Relaxed structures: YCuS2

In YCuS2, one Y atom in 8 was replaced by Ca, Zr or Ba. All runs used one cell of 32 atoms, in which the atoms and the lattice relaxed.

YCuS2 (P21/c), relaxed in r2SCAN:
{"group": "P2_1/c", "cell": {"a": 6.38, "b": 6.989, "c": 6.724, "beta": 97.46}, "sites": [["Cu", "4e", 0.4155, 0.1563, 0.9451], ["S", "4e", 0.0748, 0.2269, 0.9966], ["S", "4e", 0.4117, 0.6155, 0.2197], ["Y", "4e", 0.1936, 0.5494, 0.8026]]}

YCuS2 (P21/c), relaxed in PBEsol:
{"group": "P2_1/c", "cell": {"a": 6.255, "b": 6.923, "c": 6.646, "beta": 97.06}, "sites": [["Cu", "4e", 0.4223, 0.1617, 0.9489], ["S", "4e", 0.0762, 0.2251, 0.9979], ["S", "4e", 0.4048, 0.6113, 0.2198], ["Y", "4e", 0.1931, 0.5481, 0.8022]]}

YCuS2 (P21/c), relaxed in HSE06:
{"group": "P2_1/c", "cell": {"a": 6.414, "b": 6.992, "c": 6.712, "beta": 98.04}, "sites": [["Cu", "4e", 0.4089, 0.1559, 0.9416], ["S", "4e", 0.0704, 0.2278, 0.9972], ["S", "4e", 0.4121, 0.6153, 0.2176], ["Y", "4e", 0.1951, 0.5493, 0.8039]]}

Ca substituting for Y in YCuS2 (P21/c), 1 in 8, relaxed in r2SCAN:
32
Lattice="5.5465 0.0017 6.7071 -6.3959 6.9873 0.0067 -6.3908 -6.9827 -0.001" pbc="T T T"
S -6.871 -1.621 0.016
S -6.928 5.425 0.051
Cu -9.093 -1.098 0.367
Cu -2.73 -1.073 0.412
Y -7.777 3.152 1.327
Y -7.777 -3.838 1.351
S -3.94 -2.685 1.53
S -3.924 4.318 1.543
S -9.279 0.82 1.833
S -2.902 0.825 1.851
Y -5.451 -0.346 2.015
Y 0.96 -0.348 1.992
Cu -4.118 -4.602 2.997
Cu -4.126 2.411 2.979
S -6.339 1.908 3.334
S 0.054 1.856 3.299
S -7.317 -1.865 3.356
S -0.891 -1.904 3.376
Cu -3.133 4.605 3.734
Cu -3.106 -2.421 3.753
Y -8.198 0.343 4.713
Y -1.79 0.349 4.693
S -4.307 -0.78 4.847
S 2.03 -0.806 4.877
S -3.264 -4.329 5.186
S -3.295 2.702 5.205
Y 0.549 -3.145 5.362
Ca 0.523 3.862 5.383
Cu -4.521 1.092 6.315
Cu 1.844 1.12 6.327
S -0.34 -5.382 6.673
S -0.385 1.556 6.708

Ca substituting for Y in YCuS2 (P21/c), 1 in 8, relaxed in PBEsol:
32
Lattice="5.4471 0.0004 6.634 -6.2719 6.922 -0.0024 -6.2656 -6.9163 -0.0084" pbc="T T T"
S -6.747 -1.587 -0.002
S -5.801 1.534 0.001
S -6.802 5.383 0.028
Cu -8.95 -1.117 0.333
Cu -2.715 -1.1 0.379
Y -7.623 -3.794 1.321
Y -7.623 3.13 1.299
S -3.908 -2.689 1.497
S -3.89 4.25 1.509
S -9.05 0.784 1.808
S -2.797 0.788 1.836
Y -5.34 -0.335 1.989
Y 0.945 -0.339 1.973
Cu -3.993 -4.589 2.972
Cu -4.004 2.355 2.962
S -7.182 -1.862 3.298
S -0.878 -1.898 3.323
S -6.202 1.902 3.296
S 0.071 1.854 3.271
Cu -3.075 -2.36 3.677
Cu -3.108 4.594 3.667
Y -8.035 0.335 4.642
Y -1.749 0.338 4.631
S -4.265 -0.75 4.777
S 1.951 -0.771 4.814
S -3.151 -4.257 5.129
S -3.182 2.701 5.146
Y 0.544 -3.124 5.304
Ca 0.514 3.814 5.315
Cu -4.391 1.114 6.255
Cu 1.859 1.14 6.281
S -0.317 -5.346 6.605

Ca substituting for Y in YCuS2 (P21/c), 1 in 8, relaxed in HSE06:
32
Lattice="5.5463 0.003 6.655 -6.4378 6.9801 0.0428 -6.4351 -6.9778 0.0345" pbc="T T T"
S -6.89 -1.629 0.049
S -6.002 1.545 0.041
S -6.955 5.417 0.09
Cu -9.116 -1.091 0.438
Cu -2.716 -1.061 0.451
Y -7.851 -3.842 1.371
Y -7.851 3.145 1.354
S -3.971 -2.688 1.525
S -3.95 4.315 1.546
S -9.355 0.815 1.904
S -2.939 0.824 1.88
Y 0.969 -0.352 1.993
Y -5.488 -0.351 2.052
Cu -4.205 -4.592 2.995
Cu -4.212 2.413 2.97
S 0.007 1.843 3.284
S -7.361 -1.86 3.38
S -0.891 -1.904 3.367
S -6.426 1.9 3.363
Cu -3.112 -2.423 3.782
Cu -3.135 4.594 3.76
Y -8.285 0.343 4.729
Y -1.835 0.349 4.671
S -4.347 -0.768 4.833
S 2.025 -0.8 4.826
S -3.317 -4.325 5.211
S -3.353 2.707 5.229
Y 0.532 -3.141 5.359
Ca 0.504 3.864 5.377
Cu -4.617 1.092 6.303
Cu 1.775 1.12 6.269
S -0.4 -5.377 6.656

Zr substituting for Y in YCuS2 (P21/c), 1 in 8, spin-polarized, relaxed in r2SCAN:
32
Lattice="5.5112 0.0097 6.646 -6.3407 6.9539 0.0033 -6.3629 -6.9739 0.0013" pbc="T T T"
S -6.832 -1.573 0.04
Cu -2.64 -1.105 0.31
Cu -9.031 -1.088 0.4
Y -7.756 -3.836 1.334
Y -7.712 3.131 1.295
S -3.901 -2.679 1.411
S -3.928 4.276 1.447
S -9.202 0.81 1.891
S -2.83 0.777 1.867
Y -5.355 -0.375 2.029
Y 0.967 -0.334 2.018
Cu -4.076 2.394 2.938
Cu -4.119 -4.546 2.982
S -0.936 -1.905 3.338
S -6.286 1.885 3.295
S 0.052 1.927 3.347
S -7.216 -1.966 3.4
Cu -3.174 -2.374 3.68
Cu -3.08 4.561 3.7
Y -8.175 0.34 4.628
Y -1.847 0.338 4.646
S -4.414 -0.846 4.834
S 2.002 -0.794 4.763
S -3.308 -4.256 5.236
S -3.288 2.66 5.183
Y 0.538 -3.132 5.329
Zr 0.606 3.801 5.305
Cu -4.524 1.067 6.29
Cu 1.858 1.101 6.299
S -0.392 -5.38 6.63
S -0.339 1.618 6.572
S -1.234 5.348 6.619

Zr substituting for Y in YCuS2 (P21/c), 1 in 8, spin-polarized, relaxed in PBEsol:
32
Lattice="5.4072 0.0095 6.5997 -6.1987 6.8815 -0.0154 -6.2232 -6.9039 -0.0149" pbc="T T T"
S -6.698 -1.542 0.013
Cu -8.897 -1.141 0.329
Cu -2.619 -1.131 0.277
Y -7.575 -3.786 1.309
Y -7.53 3.108 1.26
S -3.859 -2.68 1.39
S -3.897 4.188 1.416
S -2.705 0.743 1.84
S -8.947 0.76 1.844
Y -5.236 -0.348 1.979
Y 0.94 -0.319 2.003
Cu -3.927 2.322 2.938
Cu -3.96 -4.55 2.969
S -7.04 -1.964 3.347
S -0.916 -1.891 3.297
S -6.129 1.881 3.26
S 0.074 1.942 3.345
Cu -3.136 -2.312 3.605
Cu -3.033 4.544 3.628
Y -7.97 0.325 4.569
Y -1.794 0.328 4.609
S 1.931 -0.762 4.719
S -4.362 -0.818 4.771
S -3.161 2.659 5.137
S -3.181 -4.172 5.162
Y 0.53 -3.108 5.275
Zr 0.602 3.75 5.267
Cu -4.369 1.088 6.249
Cu 1.884 1.125 6.256
S -0.296 1.595 6.524
S -1.185 5.301 6.54
S -0.365 -5.335 6.584

Zr substituting for Y in YCuS2 (P21/c), 1 in 8, spin-polarized, relaxed in HSE06:
32
Lattice="5.5119 0.0065 6.5804 -6.3921 6.9574 0.0419 -6.4078 -6.9715 0.0411" pbc="T T T"
S -6.853 -1.576 0.077
Cu -2.626 -1.099 0.361
Cu -9.056 -1.08 0.466
Y -7.805 3.13 1.33
Y -7.82 -3.83 1.37
S -3.94 -2.677 1.429
S -3.956 4.273 1.426
S -9.285 0.801 1.939
S -2.876 0.784 1.882
Y 0.976 -0.335 2.012
Y -5.407 -0.368 2.07
Cu -4.201 -4.54 2.947
Cu -4.173 2.408 2.916
S -0.928 -1.894 3.327
S -6.388 1.886 3.323
S 0.016 1.913 3.331
S -7.26 -1.96 3.438
Cu -3.153 -2.389 3.727
Cu -3.084 4.562 3.728
Y -8.274 0.337 4.642
Y -1.89 0.353 4.616
S 1.995 -0.797 4.719
S -4.465 -0.841 4.801
S -3.373 -4.266 5.23
S -3.357 2.663 5.189
Y 0.521 -3.132 5.311
Zr 0.582 3.807 5.337
Cu 1.778 1.096 6.233
Cu -4.642 1.067 6.253
S -0.462 -5.379 6.601
S -0.422 1.628 6.558
S -1.268 5.339 6.605

Ba substituting for Y in YCuS2 (P21/c), 1 in 8, relaxed in r2SCAN:
32
Lattice="5.5947 -0.0234 6.7502 -6.4858 7.0793 0.0088 -6.4293 -7.0283 0.0113" pbc="T T T"
S -6.037 1.487 0.074
S -7.15 5.591 0.136
Cu -9.14 -1.071 0.362
Cu -2.846 -1.056 0.486
Y -7.848 -3.867 1.332
Y -7.911 3.207 1.378
S -3.988 -2.705 1.607
S -3.951 4.405 1.585
S -9.395 0.876 1.83
S -2.976 0.882 1.865
Y 0.987 -0.37 1.985
Y -5.513 -0.336 2.045
Cu -4.137 -4.661 3.025
Cu -4.198 2.46 3.008
S 0.041 1.818 3.24
S -7.494 -1.741 3.281
S -0.858 -1.941 3.406
S -6.415 1.949 3.362
Cu -3.071 -2.458 3.792
Cu -3.219 4.659 3.793
Y -1.738 0.325 4.728
S -4.219 -0.699 4.845
Y -8.292 0.381 4.772
S 2.039 -0.831 4.937
S -3.23 -4.423 5.217
S -3.3 2.754 5.24
Y 0.579 -3.203 5.393
Ba 0.453 3.932 5.413
Cu -4.536 1.126 6.352
Cu 1.837 1.09 6.373
S -0.287 -5.447 6.706
S -1.312 -1.691 6.759

Ba substituting for Y in YCuS2 (P21/c), 1 in 8, relaxed in PBEsol:
32
Lattice="5.4884 -0.0258 6.6613 -6.3606 7.0126 0.0043 -6.3025 -6.9597 0.0101" pbc="T T T"
S -5.899 1.478 0.081
S -7.025 5.546 0.114
Cu -8.991 -1.079 0.339
Cu -2.833 -1.078 0.459
Y -7.691 -3.817 1.311
Y -7.757 3.185 1.349
S -3.91 4.335 1.547
S -3.96 -2.71 1.57
S -9.164 0.84 1.811
S -2.87 0.844 1.859
Y 0.976 -0.368 1.958
Y -5.396 -0.326 2.03
Cu -4.013 -4.65 3.003
Cu -4.082 2.406 2.987
S -7.367 -1.74 3.217
S 0.06 1.809 3.202
S -0.843 -1.937 3.346
S -6.284 1.94 3.323
Cu -3.038 -2.402 3.715
Cu -3.197 4.642 3.732
Y -1.694 0.313 4.659
Y -8.139 0.375 4.693
S -4.176 -0.678 4.768
S 1.955 -0.796 4.864
S -3.133 -4.345 5.159
S -3.189 2.744 5.175
Y 0.572 -3.181 5.333
Ba 0.43 3.886 5.328
Cu -4.417 1.145 6.277
Cu 1.844 1.116 6.316
S -0.273 -5.412 6.627
S -1.29 -1.649 6.659

Ba substituting for Y in YCuS2 (P21/c), 1 in 8, relaxed in HSE06:
32
Lattice="5.5916 -0.0231 6.6939 -6.5243 7.069 0.0439 -6.4723 -7.0226 0.0495" pbc="T T T"
S -6.103 1.484 0.107
S -7.166 5.575 0.166
Cu -9.162 -1.067 0.441
Cu -2.825 -1.052 0.526
Y -7.916 -3.868 1.351
Y -7.983 3.198 1.399
S -4.018 -2.71 1.599
S -3.971 4.398 1.594
S -9.471 0.866 1.904
S -3.012 0.88 1.893
Y 0.992 -0.376 1.992
Y -5.547 -0.339 2.078
Cu -4.226 -4.654 3.024
Cu -4.284 2.465 2.991
S -0.009 1.806 3.225
S -7.532 -1.736 3.301
S -0.862 -1.94 3.396
S -6.502 1.941 3.386
Cu -3.084 -2.462 3.827
Cu -3.214 4.648 3.821
Y -1.789 0.324 4.7
S -4.27 -0.694 4.836
Y -8.376 0.383 4.782
S 2.034 -0.824 4.883
S -3.283 -4.419 5.247
S -3.361 2.755 5.27
Y 0.559 -3.198 5.389
Ba 0.442 3.927 5.392
Cu -4.633 1.12 6.339
Cu 1.773 1.083 6.316
S -0.35 -5.444 6.687
S -1.331 -1.695 6.737
